ReMoTe4 (Pm)

ReMoTe4 was built from WMoTe4 (Pm; itself made from WTe2 by substitution) by replacing W by Re.

Method
Structure relaxed by rVV10 in the program VASP.

Computing times, on virtual CPUs of a shared Intel Xeon (Granite Rapids) server
Method | k-points | One run
rVV10 (VASP) | 6×10×3 | not given
r2SCAN+rVV10+SOC (our DFT code) | 6×10×3 | 14 min on 6 CPUs
One run is the wall time to compute the 12-atom cell from scratch, at fixed geometry with those k-points, plus any analysis of its bands, orbitals and charges, which differs between methods.

A machine-learned potential finds that this structure, once disturbed, distorts and gains at least 38 meV per atom. The density of states is a broadened average over interpolated bands, and can be 20% or more from the value at the Fermi level itself. The geometry comes from the rVV10 functional, which tends to make lattice constants too large, by up to about 3%.

Structure
The crystal is monoclinic (Pm). Its primitive cell in POSCAR format:
ReMoTe4
1.0
0 0.1249 6.3901
3.5475 0 0
0 14.2301 0.3255
Mo Te Re
2 8 2
Direct
0.0445 0.5 0.5156
0.4057 0 0.5008
0.2134 0.5 0.9029
0.8081 0 0.4033
0.3176 0.5 0.3609
0.7136 0 0.8639
0.1346 0 0.6553
0.8344 0.5 0.1502
0.3365 0 0.1103
0.6419 0.5 0.6133
0.9596 0 0.0114
0.5901 0.5 0.0025

Stability
rVV10 in our DFT code relaxes the crystal into a higher symmetry, or very nearly so.

Properties
Property | rVV10
Formation energy (eV/atom) | −0.026
Volume per atom (Å³) | 26.87
Density of states within 0.4 eV of E_F (states/eV per atom) | 0.48

It has no band gap in rVV10, and the states at the Fermi level are mainly Re d and Te p.